Relaxed structures: Cd3SeTe2

In Cd3SeTe2, every Cd atom was replaced by Mg, Zn or Hg. Each began in the structure of Cd3SeTe2, and the atoms and the lattice relaxed within its symmetry.

Mg3SeTe2 (P3m1), relaxed in PBEsol (VASP):
{"group": "P3m1", "cell": {"a": 4.45, "c": 21.589}, "sites": [["Mg", "1b", "1/3", "2/3", 0.0007], ["Mg", "1b", "1/3", "2/3", 0.3517], ["Mg", "1b", "1/3", "2/3", 0.6492], ["Mg", "1c", "2/3", "1/3", 0.1762], ["Mg", "1c", "2/3", "1/3", 0.4999], ["Mg", "1c", "2/3", "1/3", 0.8252], ["Se", "1b", "1/3", "2/3", 0.5303], ["Se", "1c", "2/3", "1/3", 0.3812], ["Te", "1b", "1/3", "2/3", 0.2221], ["Te", "1b", "1/3", "2/3", 0.8712], ["Te", "1c", "2/3", "1/3", 0.0467], ["Te", "1c", "2/3", "1/3", 0.6957]]}

Zn3SeTe2 (P3m1), relaxed in PBEsol (VASP):
{"group": "P3m1", "cell": {"a": 4.187, "c": 20.623}, "sites": [["Se", "1b", "1/3", "2/3", 0.5348], ["Se", "1c", "2/3", "1/3", 0.3809], ["Te", "1b", "1/3", "2/3", 0.2184], ["Te", "1b", "1/3", "2/3", 0.8725], ["Te", "1c", "2/3", "1/3", 0.0454], ["Te", "1c", "2/3", "1/3", 0.6996], ["Zn", "1b", "1/3", "2/3", 0.3462], ["Zn", "1b", "1/3", "2/3", 0.6535], ["Zn", "1b", "1/3", "2/3", 0.9996], ["Zn", "1c", "2/3", "1/3", 0.1725], ["Zn", "1c", "2/3", "1/3", 0.5], ["Zn", "1c", "2/3", "1/3", 0.8266]]}

Hg3SeTe2 (P3m1), relaxed in PBEsol (VASP):
{"group": "P3m1", "cell": {"a": 4.519, "c": 22.209}, "sites": [["Hg", "1b", "1/3", "2/3", 0.3454], ["Hg", "1b", "1/3", "2/3", 0.6549], ["Hg", "1b", "1/3", "2/3", 0.9994], ["Hg", "1c", "2/3", "1/3", 0.1721], ["Hg", "1c", "2/3", "1/3", 0.5008], ["Hg", "1c", "2/3", "1/3", 0.8268], ["Se", "1b", "1/3", "2/3", 0.5349], ["Se", "1c", "2/3", "1/3", 0.3801], ["Te", "1b", "1/3", "2/3", 0.2176], ["Te", "1b", "1/3", "2/3", 0.8727], ["Te", "1c", "2/3", "1/3", 0.0452], ["Te", "1c", "2/3", "1/3", 0.7002]]}

Hg3SeTe2 (P3m1), held on the lattice of Cd3SeTe2, relaxed in PBEsol (VASP):
{"group": "P3m1", "cell": {"a": 4.495, "c": 22.059}, "sites": [["Hg", "1b", "1/3", "2/3", 0.3457], ["Hg", "1b", "1/3", "2/3", 0.6547], ["Hg", "1b", "1/3", "2/3", 0.9994], ["Hg", "1c", "2/3", "1/3", 0.1722], ["Hg", "1c", "2/3", "1/3", 0.501], ["Hg", "1c", "2/3", "1/3", 0.8267], ["Se", "1b", "1/3", "2/3", 0.5345], ["Se", "1c", "2/3", "1/3", 0.38], ["Te", "1b", "1/3", "2/3", 0.2178], ["Te", "1b", "1/3", "2/3", 0.8727], ["Te", "1c", "2/3", "1/3", 0.0453], ["Te", "1c", "2/3", "1/3", 0.7001]]}
